Relaxed structures: CsAuCl3

A uniaxial stress strained CsAuCl3 along [001]. Positive strain is tensile. The atoms and the rest of the lattice relaxed, so that the only stress is the imposed one.

CsAuCl3 (I4/mmm), relaxed in PBEsol (VASP):
{"group": "I4/mmm", "cell": {"a": 7.322, "c": 10.828}, "sites": [["Au", "2a", 0, 0, 0], ["Au", "2b", 0, 0, 0.5], ["Cl", "4e", 0, 0, 0.2882], ["Cl", "8h", 0.2253, 0.2253, 0], ["Cs", "4d", 0, 0.5, 0.25]]}

CsAuCl3 (I4/mmm), relaxed in PBE (CP2K):
{"group": "I4/mmm", "cell": {"a": 7.626, "c": 11.325}, "sites": [["Au", "2a", 0, 0, 0], ["Au", "2b", 0, 0, 0.5], ["Cl", "4e", 0, 0, 0.2951], ["Cl", "8h", 0.2189, 0.2189, 0], ["Cs", "4d", 0, 0.5, 0.25]]}

CsAuCl3 (I4/mmm), +0.8% uniaxial strain along [001], relaxed in PBEsol (VASP):
{"group": "I4/mmm", "cell": {"a": 7.316, "c": 10.915}, "sites": [["Au", "2a", 0, 0, 0], ["Au", "2b", 0, 0, 0.5], ["Cl", "4e", 0, 0, 0.2896], ["Cl", "8h", 0.2254, 0.2254, 0], ["Cs", "4d", 0, 0.5, 0.25]]}

CsAuCl3 (I4/mmm), +0.8% uniaxial strain along [001], relaxed in PBE (CP2K):
{"group": "I4/mmm", "cell": {"a": 7.619, "c": 11.414}, "sites": [["Au", "2a", 0, 0, 0], ["Au", "2b", 0, 0, 0.5], ["Cl", "4e", 0, 0, 0.2965], ["Cl", "8h", 0.219, 0.219, 0], ["Cs", "4d", 0, 0.5, 0.25]]}

CsAuCl3 (I4/mmm), +1.6% uniaxial strain along [001], relaxed in PBEsol (VASP):
{"group": "I4/mmm", "cell": {"a": 7.311, "c": 11.002}, "sites": [["Au", "2a", 0, 0, 0], ["Au", "2b", 0, 0, 0.5], ["Cl", "4e", 0, 0, 0.291], ["Cl", "8h", 0.2255, 0.2255, 0], ["Cs", "4d", 0, 0.5, 0.25]]}

CsAuCl3 (I4/mmm), +1.6% uniaxial strain along [001], relaxed in PBE (CP2K):
{"group": "I4/mmm", "cell": {"a": 7.613, "c": 11.504}, "sites": [["Au", "2a", 0, 0, 0], ["Au", "2b", 0, 0, 0.5], ["Cl", "4e", 0, 0, 0.2979], ["Cl", "8h", 0.2191, 0.2191, 0], ["Cs", "4d", 0, 0.5, 0.25]]}

CsAuCl3 (I4/mmm), +2.4% uniaxial strain along [001], relaxed in PBEsol (VASP):
{"group": "I4/mmm", "cell": {"a": 7.306, "c": 11.088}, "sites": [["Au", "2a", 0, 0, 0], ["Au", "2b", 0, 0, 0.5], ["Cl", "4e", 0, 0, 0.2924], ["Cl", "8h", 0.2255, 0.2255, 0], ["Cs", "4d", 0, 0.5, 0.25]]}

CsAuCl3 (I4/mmm), +2.4% uniaxial strain along [001], relaxed in PBE (CP2K):
{"group": "I4/mmm", "cell": {"a": 7.608, "c": 11.595}, "sites": [["Au", "2a", 0, 0, 0], ["Au", "2b", 0, 0, 0.5], ["Cl", "4e", 0, 0, 0.2994], ["Cl", "8h", 0.2192, 0.2192, 0], ["Cs", "4d", 0, 0.5, 0.25]]}

CsAuCl3 (I4/mmm), +2.4% uniaxial strain along [001], other dimensions held, relaxed in PBEsol (VASP):
{"group": "I4/mmm", "cell": {"a": 7.322, "c": 11.088}, "sites": [["Au", "2a", 0, 0, 0], ["Au", "2b", 0, 0, 0.5], ["Cl", "4e", 0, 0, 0.2926], ["Cl", "8h", 0.225, 0.225, 0], ["Cs", "4d", 0, 0.5, 0.25]]}

CsAuCl3 (I4/mmm), +2.4% uniaxial strain along [001], other dimensions held, relaxed in PBE (CP2K):
{"group": "I4/mmm", "cell": {"a": 7.629, "c": 11.595}, "sites": [["Au", "2a", 0, 0, 0], ["Au", "2b", 0, 0, 0.5], ["Cl", "4e", 0, 0, 0.2995], ["Cl", "8h", 0.2186, 0.2186, 0], ["Cs", "4d", 0, 0.5, 0.25]]}
